Relaxed structures: ZrSiO4

In ZrSiO4, one Zr atom in 4 was replaced by Pd or Pt. All runs used one cell of 24 atoms, in which the atoms and the lattice relaxed.

Pd substituting for Zr in ZrSiO4 (I41/a), 1 in 4, relaxed in HSE06:
24
Lattice="-2.3032 -2.3583 -5.3353 2.3032 2.3583 -5.3353 4.6782 -4.7886 0" pbc="T T T"
O 3.544 -3.135 -9.858
O 1.131 -1.545 -9.79
Si 2.357 -4.771 -7.95
Zr 0.018 -2.376 -7.993
Si 2.321 -0.018 -7.982
O 3.163 -3.483 -7.218
O 1.585 -1.225 -7.157
O 0.817 -3.493 -6.158
O -0.781 -1.259 -6.158
O 5.43 -3.682 -6.03
O 3.891 -1.143 -6.03
Zr 6.877 -2.495 -5.37
Zr 2.443 -2.33 -5.37
Si 0.019 -4.634 -5.307
Si 0.017 -0.119 -5.307
O 3.473 -4.048 -4.522
O 1.208 -0.849 -4.455
O 1.234 -3.151 -3.499
O 5.859 -3.177 -3.456
O -1.198 -1.601 -3.499
O 3.461 -1.648 -3.456
Pd 2.357 -4.771 -3.117
O 3.854 -3.699 -1.882
O 0.754 -1.17 -1.821

Pd substituting for Zr in ZrSiO4 (I41/a), 1 in 4, relaxed in PBEsol:
24
Lattice="-2.3083 -2.3604 -5.3144 2.3083 2.3604 -5.3144 4.6983 -4.8023 0" pbc="T T T"
O 3.542 -3.16 -9.819
O 1.131 -1.543 -9.742
Zr 0.02 -2.381 -7.96
Si 2.329 -0.02 -7.951
Si 2.37 -4.782 -7.916
O 3.175 -3.488 -7.169
O 1.589 -1.233 -7.116
O 0.829 -3.495 -6.148
O -0.788 -1.267 -6.148
O 5.459 -3.7 -6.027
O 3.897 -1.143 -6.027
Si 0.023 -4.638 -5.286
Zr 6.9 -2.5 -5.341
Zr 2.456 -2.343 -5.341
Si 0.018 -0.124 -5.286
O 3.505 -4.044 -4.505
O 1.218 -0.858 -4.427
O 1.237 -3.154 -3.506
O -1.197 -1.607 -3.506
O 5.887 -3.191 -3.446
O 3.469 -1.652 -3.446
Pd 2.37 -4.782 -3.088
O 3.872 -3.715 -1.855
O 0.761 -1.168 -1.802

Pd substituting for Zr in ZrSiO4 (I41/a), 1 in 4, relaxed in r2SCAN:
24
Lattice="-2.3133 -2.3659 -5.3492 2.3133 2.3659 -5.3492 4.6969 -4.8021 0" pbc="T T T"
O 3.542 -3.146 -9.887
O 1.132 -1.558 -9.821
Si 2.366 -4.785 -7.973
Zr 0.018 -2.383 -8.014
Si 2.331 -0.018 -8.003
O 3.158 -3.504 -7.219
O 1.599 -1.23 -7.177
O 0.809 -3.502 -6.172
O -0.774 -1.265 -6.172
O 5.448 -3.69 -6.055
O 3.911 -1.148 -6.055
Zr 6.907 -2.494 -5.38
Zr 2.452 -2.343 -5.38
Si 0.016 -4.651 -5.324
Si 0.019 -0.116 -5.324
O 3.503 -4.057 -4.537
O 1.216 -0.843 -4.472
O 5.883 -3.18 -3.463
O 1.234 -3.143 -3.515
O 3.476 -1.657 -3.463
O -1.198 -1.624 -3.515
Pd 2.366 -4.785 -3.109
O 3.887 -3.699 -1.869
O 0.749 -1.171 -1.828

Pt substituting for Zr in ZrSiO4 (I41/a), 1 in 4, relaxed in HSE06:
24
Lattice="-2.2987 -2.3561 -5.3584 2.2987 2.3561 -5.3584 4.6805 -4.7955 0" pbc="T T T"
O 3.538 -3.152 -9.91
O 1.134 -1.551 -9.835
Si 2.361 -4.775 -7.985
Zr 0.021 -2.377 -8.03
Si 2.319 -0.021 -8.006
O 3.183 -3.478 -7.263
O 1.579 -1.231 -7.186
O 0.827 -3.505 -6.183
O -0.785 -1.249 -6.183
O 5.448 -3.691 -6.055
O 3.871 -1.146 -6.055
Zr 6.884 -2.509 -5.39
Zr 2.436 -2.328 -5.39
Si 0.021 -4.642 -5.332
Si 0.021 -0.112 -5.332
O 3.483 -4.041 -4.551
O 1.206 -0.847 -4.477
O 5.859 -3.187 -3.465
O 1.231 -3.149 -3.501
O 3.46 -1.65 -3.465
O -1.189 -1.604 -3.501
Pt 2.361 -4.775 -3.134
O 3.838 -3.716 -1.905
O 0.762 -1.167 -1.828

Pt substituting for Zr in ZrSiO4 (I41/a), 1 in 4, relaxed in PBEsol:
24
Lattice="-2.3032 -2.3592 -5.3349 2.3032 2.3592 -5.3349 4.6963 -4.8081 0" pbc="T T T"
O 3.537 -3.173 -9.865
O 1.134 -1.547 -9.781
Zr 0.022 -2.382 -7.994
Si 2.326 -0.022 -7.968
Si 2.371 -4.786 -7.944
O 3.196 -3.478 -7.215
O 1.579 -1.238 -7.141
O 0.841 -3.508 -6.171
O -0.796 -1.255 -6.171
O 5.472 -3.708 -6.048
O 3.876 -1.145 -6.048
Zr 6.9 -2.515 -5.36
Zr 2.447 -2.338 -5.36
Si 0.022 -4.645 -5.311
Si 0.023 -0.118 -5.311
O 3.507 -4.039 -4.53
O 1.214 -0.857 -4.446
O 1.235 -3.156 -3.503
O 5.881 -3.199 -3.454
O 3.466 -1.654 -3.454
O -1.19 -1.607 -3.503
Pt 2.371 -4.786 -3.11
O 3.849 -3.734 -1.88
O 0.769 -1.166 -1.806

Pt substituting for Zr in ZrSiO4 (I41/a), 1 in 4, relaxed in r2SCAN:
24
Lattice="-2.3072 -2.3633 -5.3725 2.3072 2.3633 -5.3725 4.6953 -4.8077 0" pbc="T T T"
O 3.539 -3.16 -9.937
O 1.136 -1.561 -9.865
Zr 0.02 -2.384 -8.051
Si 2.368 -4.787 -8.006
Si 2.327 -0.02 -8.027
O 3.18 -3.494 -7.269
O 1.59 -1.234 -7.207
O 0.821 -3.513 -6.198
O -0.78 -1.254 -6.198
O 5.46 -3.698 -6.077
O 3.89 -1.15 -6.077
Zr 6.907 -2.511 -5.402
Zr 2.444 -2.338 -5.402
Si 0.018 -4.656 -5.35
Si 0.023 -0.111 -5.35
O 3.504 -4.052 -4.565
O 1.212 -0.843 -4.493
O 5.877 -3.19 -3.473
O 1.232 -3.146 -3.515
O 3.473 -1.658 -3.473
O -1.191 -1.621 -3.515
Pt 2.368 -4.787 -3.134
O 3.863 -3.717 -1.896
O 0.758 -1.17 -1.835
